Nb2BiSb (Pmm2)

This crystal was modelled from Nb2AsP (Pmm2; itself made from NbP by substitution) by replacing As by Bi, then replacing P by Sb.

Structure relaxed by PBEsol in the program GPAW. Relaxed separately: the machine-learned potential PET-OMat-S and PBE (VASP).

Computing times, on virtual CPUs of a shared server
Method | k-points | One run
PBEsol (GPAW) | 11×11×3 | 5.2 min on 8 CPUs
PBE (VASP) | 11×11×3 | not given
MS2 (VASP) | 11×11×3 | not given
PET-OMat-S | n/a | under 1 s on 1 CPU
One run is the wall time to compute the 8-atom cell from scratch, at fixed geometry with those k-points, plus any analysis of its bands, orbitals and charges, which differs between methods.

The crystal is orthorhombic (Pmm2). Its primitive cell in extended XYZ format, in Å:
8
Lattice="3.7407 0 0 0 3.7419 0 0 0 12.2866" pbc="T T T"
Sb 1.87 1.871 7.177
Sb 0 1.871 10.166
Bi 0 0 0.954
Bi 1.87 0 4.108
Nb 0 0 6.261
Nb 0 1.871 3.091
Nb 1.87 1.871 12.213
Nb 1.87 0 9.238

Property | PBEsol | PET-OMat-S | PBE
Formation energy (eV/atom) | −0.014 | 0.106 | 0.055
Volume per atom (Å³) | 21.50 | 22.56 | 22.48
Bulk modulus (GPa) | n/a | 115 | n/a

It has no band gap in PBEsol.

At 0 K, PET-OMat-S finds no imaginary vibration in a supercell of 32 atoms.